Relaxed structures: SrBi2O6

In SrBi2O6, every O atom was replaced by S or Se. Each began in the structure of SrBi2O6, and the atoms and the lattice relaxed within its symmetry.

SrBi2S6 (P-31m), relaxed in PBEsol (VASP):
{"group": "P-31m", "cell": {"a": 6.649, "c": 6.423}, "sites": [["Bi", "2d", "1/3", "2/3", 0.5], ["S", "6k", 0, 0.3803, 0.251], ["Sr", "1a", 0, 0, 0]]}

SrBi2Se6 (P-31m), unstable to distortion according to a learned potential, relaxed in PBEsol (VASP):
{"group": "P-31m", "cell": {"a": 7.405, "c": 5.836}, "sites": [["Bi", "2d", "1/3", "2/3", 0.5], ["Se", "6k", 0, 0.4018, 0.1787], ["Sr", "1a", 0, 0, 0]]}
